Relaxed structures: Al4PAs2Sb

In Al4PAs2Sb, one P atom in 4 was replaced by Ge, Se or Te. All runs used one cell of 32 atoms, in which the atoms and the lattice relaxed.

Ge substituting for P in Al4PAs2Sb (P-42m), 1 in 4, relaxed in r2SCAN:
{"group": "I-42m", "cell": {"a": 11.536, "c": 11.545}, "sites": [["Al", "8i", 0.118, 0.118, 0.6272], ["Al", "8i", 0.1194, 0.1194, 0.1317], ["Al", "16j", 0.1169, 0.3812, 0.8736], ["As", "16j", 0.0003, 0.2517, 0.2523], ["Ge", "2a", 0, 0, 0], ["P", "2b", 0, 0, 0.5], ["P", "4c", 0, 0.5, 0], ["Sb", "8i", 0.2499, 0.2499, 0.0003]]}

Ge substituting for P in Al4PAs2Sb (P-42m), 1 in 4, relaxed in PBE:
{"group": "I-42m", "cell": {"a": 11.628, "c": 11.633}, "sites": [["Al", "8i", 0.1179, 0.1179, 0.6268], ["Al", "8i", 0.1195, 0.1195, 0.1319], ["Al", "16j", 0.1167, 0.3814, 0.8739], ["As", "16j", 0.0004, 0.2518, 0.2524], ["Ge", "2a", 0, 0, 0], ["P", "2b", 0, 0, 0.5], ["P", "4c", 0, 0.5, 0], ["Sb", "8i", 0.2499, 0.2499, 0.0004]]}

Se substituting for P in Al4PAs2Sb (P-42m), 1 in 4, relaxed in r2SCAN:
{"group": "I-42m", "cell": {"a": 11.513, "c": 11.564}, "sites": [["Al", "8i", 0.1172, 0.1172, 0.6271], ["Al", "8i", 0.124, 0.124, 0.1381], ["Al", "16j", 0.1159, 0.3833, 0.8723], ["As", "16j", 0.0014, 0.2514, 0.7479], ["P", "2b", 0, 0, 0.5], ["P", "4c", 0, 0.5, 0], ["Sb", "8i", 0.2498, 0.2498, 0.9987], ["Se", "2a", 0, 0, 0]]}

Se substituting for P in Al4PAs2Sb (P-42m), 1 in 4, relaxed in PBE:
{"group": "I-42m", "cell": {"a": 11.606, "c": 11.658}, "sites": [["Al", "8i", 0.117, 0.117, 0.6267], ["Al", "8i", 0.1241, 0.1241, 0.1382], ["Al", "16j", 0.1157, 0.3835, 0.8726], ["As", "16j", 0.0015, 0.2516, 0.7478], ["P", "2b", 0, 0, 0.5], ["P", "4c", 0, 0.5, 0], ["Sb", "8i", 0.2499, 0.2499, 0.9986], ["Se", "2a", 0, 0, 0]]}

Te substituting for P in Al4PAs2Sb (P-42m), 1 in 4, relaxed in r2SCAN:
{"group": "I-42m", "cell": {"a": 11.571, "c": 11.605}, "sites": [["Al", "8i", 0.1157, 0.1157, 0.6272], ["Al", "8i", 0.1313, 0.1313, 0.1445], ["Al", "16j", 0.115, 0.3836, 0.8733], ["As", "16j", 0.0016, 0.2533, 0.7462], ["P", "2b", 0, 0, 0.5], ["P", "4c", 0, 0.5, 0], ["Sb", "8i", 0.2478, 0.2478, 0.4985], ["Te", "2a", 0, 0, 0]]}

Te substituting for P in Al4PAs2Sb (P-42m), 1 in 4, relaxed in PBE:
{"group": "I-42m", "cell": {"a": 11.664, "c": 11.695}, "sites": [["Al", "8i", 0.1155, 0.1155, 0.627], ["Al", "8i", 0.1313, 0.1313, 0.1444], ["Al", "16j", 0.1148, 0.3838, 0.8735], ["As", "16j", 0.0017, 0.2534, 0.7461], ["P", "2b", 0, 0, 0.5], ["P", "4c", 0, 0.5, 0], ["Sb", "8i", 0.2476, 0.2476, 0.4984], ["Te", "2a", 0, 0, 0]]}
